Relaxed structures: Zn4InGaO7

Biaxial strain was applied to Zn4InGaO7 in the (0001) plane. Positive strain is tensile. The atoms and the rest of the lattice relaxed, so that the only stress is the imposed one.

Zn4InGaO7 (P63/mmc), relaxed in r2SCAN (our DFT code):
{"group": "P6_3/mmc", "cell": {"a": 3.279, "c": 32.835}, "sites": [["Ga", "2c", "1/3", "2/3", 0.25], ["In", "2a", 0, 0, 0], ["O", "2b", 0, 0, 0.25], ["O", "4e", 0, 0, 0.1114], ["O", "4f", "1/3", "2/3", 0.0331], ["O", "4f", "1/3", "2/3", 0.19], ["Zn", "4e", 0, 0, 0.1713], ["Zn", "4f", "1/3", "2/3", 0.0927]]}

Zn4InGaO7 (P63/mmc), relaxed in BEEF-vdW (VASP):
{"group": "P6_3/mmc", "cell": {"a": 3.34, "c": 33.545}, "sites": [["Ga", "2c", "1/3", "2/3", 0.25], ["In", "2a", 0, 0, 0], ["O", "2b", 0, 0, 0.25], ["O", "4e", 0, 0, 0.1114], ["O", "4f", "1/3", "2/3", 0.0328], ["O", "4f", "1/3", "2/3", 0.1902], ["Zn", "4e", 0, 0, 0.1713], ["Zn", "4f", "1/3", "2/3", 0.0923]]}

Zn4InGaO7 (P63/mmc), -2.4% biaxial strain in the (0001) plane, relaxed in r2SCAN (our DFT code):
{"group": "P6_3/mmc", "cell": {"a": 3.2, "c": 33.52}, "sites": [["Ga", "2c", "1/3", "2/3", 0.25], ["In", "2a", 0, 0, 0], ["O", "2b", 0, 0, 0.25], ["O", "4e", 0, 0, 0.1118], ["O", "4f", "1/3", "2/3", 0.0336], ["O", "4f", "1/3", "2/3", 0.1905], ["Zn", "4e", 0, 0, 0.1705], ["Zn", "4f", "1/3", "2/3", 0.092]]}

Zn4InGaO7 (P63/mmc), -2.4% biaxial strain in the (0001) plane, relaxed in PBEsol (our DFT code):
{"group": "P6_3/mmc", "cell": {"a": 3.201, "c": 33.514}, "sites": [["Ga", "2c", "1/3", "2/3", 0.25], ["In", "2a", 0, 0, 0], ["O", "2b", 0, 0, 0.25], ["O", "4e", 0, 0, 0.1118], ["O", "4f", "1/3", "2/3", 0.0337], ["O", "4f", "1/3", "2/3", 0.1903], ["Zn", "4e", 0, 0, 0.1704], ["Zn", "4f", "1/3", "2/3", 0.092]]}

Zn4InGaO7 (P63/mmc), -2.4% biaxial strain in the (0001) plane, relaxed in BEEF-vdW (VASP):
{"group": "P6_3/mmc", "cell": {"a": 3.261, "c": 34.183}, "sites": [["Ga", "2c", "1/3", "2/3", 0.25], ["In", "2a", 0, 0, 0], ["O", "2b", 0, 0, 0.25], ["O", "4e", 0, 0, 0.1117], ["O", "4f", "1/3", "2/3", 0.0333], ["O", "4f", "1/3", "2/3", 0.1905], ["Zn", "4e", 0, 0, 0.1705], ["Zn", "4f", "1/3", "2/3", 0.0917]]}

Zn4InGaO7 (P63/mmc), -1.2% biaxial strain in the (0001) plane, relaxed in r2SCAN (our DFT code):
{"group": "P6_3/mmc", "cell": {"a": 3.24, "c": 33.178}, "sites": [["Ga", "2c", "1/3", "2/3", 0.25], ["In", "2a", 0, 0, 0], ["O", "2b", 0, 0, 0.25], ["O", "4e", 0, 0, 0.1116], ["O", "4f", "1/3", "2/3", 0.0334], ["O", "4f", "1/3", "2/3", 0.1902], ["Zn", "4e", 0, 0, 0.1709], ["Zn", "4f", "1/3", "2/3", 0.0924]]}

Zn4InGaO7 (P63/mmc), -1.2% biaxial strain in the (0001) plane, relaxed in PBEsol (our DFT code):
{"group": "P6_3/mmc", "cell": {"a": 3.24, "c": 33.169}, "sites": [["Ga", "2c", "1/3", "2/3", 0.25], ["In", "2a", 0, 0, 0], ["O", "2b", 0, 0, 0.25], ["O", "4e", 0, 0, 0.1116], ["O", "4f", "1/3", "2/3", 0.0334], ["O", "4f", "1/3", "2/3", 0.1901], ["Zn", "4e", 0, 0, 0.1708], ["Zn", "4f", "1/3", "2/3", 0.0924]]}

Zn4InGaO7 (P63/mmc), -1.2% biaxial strain in the (0001) plane, relaxed in BEEF-vdW (VASP):
{"group": "P6_3/mmc", "cell": {"a": 3.301, "c": 33.858}, "sites": [["Ga", "2c", "1/3", "2/3", 0.25], ["In", "2a", 0, 0, 0], ["O", "2b", 0, 0, 0.25], ["O", "4e", 0, 0, 0.1115], ["O", "4f", "1/3", "2/3", 0.0331], ["O", "4f", "1/3", "2/3", 0.1903], ["Zn", "4e", 0, 0, 0.1709], ["Zn", "4f", "1/3", "2/3", 0.0921]]}

Zn4InGaO7 (P63/mmc), +1.2% biaxial strain in the (0001) plane, relaxed in r2SCAN (our DFT code):
{"group": "P6_3/mmc", "cell": {"a": 3.318, "c": 32.492}, "sites": [["Ga", "2c", "1/3", "2/3", 0.25], ["In", "2a", 0, 0, 0], ["O", "2b", 0, 0, 0.25], ["O", "4e", 0, 0, 0.1113], ["O", "4f", "1/3", "2/3", 0.0329], ["O", "4f", "1/3", "2/3", 0.1898], ["Zn", "4e", 0, 0, 0.1717], ["Zn", "4f", "1/3", "2/3", 0.0931]]}

Zn4InGaO7 (P63/mmc), +1.2% biaxial strain in the (0001) plane, relaxed in PBEsol (our DFT code):
{"group": "P6_3/mmc", "cell": {"a": 3.319, "c": 32.476}, "sites": [["Ga", "2c", "1/3", "2/3", 0.25], ["In", "2a", 0, 0, 0], ["O", "2b", 0, 0, 0.25], ["O", "4e", 0, 0, 0.1112], ["O", "4f", "1/3", "2/3", 0.033], ["O", "4f", "1/3", "2/3", 0.1896], ["Zn", "4e", 0, 0, 0.1716], ["Zn", "4f", "1/3", "2/3", 0.0931]]}

Zn4InGaO7 (P63/mmc), +1.2% biaxial strain in the (0001) plane, relaxed in BEEF-vdW (VASP):
{"group": "P6_3/mmc", "cell": {"a": 3.381, "c": 33.224}, "sites": [["Ga", "2c", "1/3", "2/3", 0.25], ["In", "2a", 0, 0, 0], ["O", "2b", 0, 0, 0.25], ["O", "4e", 0, 0, 0.1113], ["O", "4f", "1/3", "2/3", 0.0327], ["O", "4f", "1/3", "2/3", 0.19], ["Zn", "4e", 0, 0, 0.1718], ["Zn", "4f", "1/3", "2/3", 0.0927]]}

Zn4InGaO7 (P63/mmc), +2.4% biaxial strain in the (0001) plane, relaxed in r2SCAN (our DFT code):
{"group": "P6_3/mmc", "cell": {"a": 3.358, "c": 32.148}, "sites": [["Ga", "2c", "1/3", "2/3", 0.25], ["In", "2a", 0, 0, 0], ["O", "2b", 0, 0, 0.25], ["O", "4e", 0, 0, 0.1111], ["O", "4f", "1/3", "2/3", 0.0327], ["O", "4f", "1/3", "2/3", 0.1895], ["Zn", "4e", 0, 0, 0.1722], ["Zn", "4f", "1/3", "2/3", 0.0935]]}

Zn4InGaO7 (P63/mmc), +2.4% biaxial strain in the (0001) plane, relaxed in PBEsol (our DFT code):
{"group": "P6_3/mmc", "cell": {"a": 3.358, "c": 32.131}, "sites": [["Ga", "2c", "1/3", "2/3", 0.25], ["In", "2a", 0, 0, 0], ["O", "2b", 0, 0, 0.25], ["O", "4e", 0, 0, 0.111], ["O", "4f", "1/3", "2/3", 0.0327], ["O", "4f", "1/3", "2/3", 0.1893], ["Zn", "4e", 0, 0, 0.1721], ["Zn", "4f", "1/3", "2/3", 0.0935]]}

Zn4InGaO7 (P63/mmc), +2.4% biaxial strain in the (0001) plane, relaxed in BEEF-vdW (VASP):
{"group": "P6_3/mmc", "cell": {"a": 3.421, "c": 32.894}, "sites": [["Ga", "2c", "1/3", "2/3", 0.25], ["In", "2a", 0, 0, 0], ["O", "2b", 0, 0, 0.25], ["O", "4e", 0, 0, 0.1112], ["O", "4f", "1/3", "2/3", 0.0325], ["O", "4f", "1/3", "2/3", 0.1898], ["Zn", "4e", 0, 0, 0.1722], ["Zn", "4f", "1/3", "2/3", 0.0931]]}

Zn4InGaO7 (P63/mmc), +2.4% biaxial strain in the (0001) plane, other dimensions held, relaxed in r2SCAN (our DFT code):
{"group": "P6_3/mmc", "cell": {"a": 3.358, "c": 32.835}, "sites": [["Ga", "2c", "1/3", "2/3", 0.25], ["In", "2a", 0, 0, 0], ["O", "2b", 0, 0, 0.25], ["O", "4e", 0, 0, 0.1115], ["O", "4f", "1/3", "2/3", 0.0327], ["O", "4f", "1/3", "2/3", 0.19], ["Zn", "4e", 0, 0, 0.172], ["Zn", "4f", "1/3", "2/3", 0.093]]}

Zn4InGaO7 (P63/mmc), +2.4% biaxial strain in the (0001) plane, other dimensions held, relaxed in PBEsol (our DFT code):
{"group": "P6_3/mmc", "cell": {"a": 3.358, "c": 32.822}, "sites": [["Ga", "2c", "1/3", "2/3", 0.25], ["In", "2a", 0, 0, 0], ["O", "2b", 0, 0, 0.25], ["O", "4e", 0, 0, 0.1114], ["O", "4f", "1/3", "2/3", 0.0328], ["O", "4f", "1/3", "2/3", 0.1898], ["Zn", "4e", 0, 0, 0.1719], ["Zn", "4f", "1/3", "2/3", 0.093]]}

Zn4InGaO7 (P63/mmc), +2.4% biaxial strain in the (0001) plane, other dimensions held, relaxed in BEEF-vdW (VASP):
{"group": "P6_3/mmc", "cell": {"a": 3.421, "c": 33.548}, "sites": [["Ga", "2c", "1/3", "2/3", 0.25], ["In", "2a", 0, 0, 0], ["O", "2b", 0, 0, 0.25], ["O", "4e", 0, 0, 0.1115], ["O", "4f", "1/3", "2/3", 0.0325], ["O", "4f", "1/3", "2/3", 0.1902], ["Zn", "4e", 0, 0, 0.172], ["Zn", "4f", "1/3", "2/3", 0.0926]]}
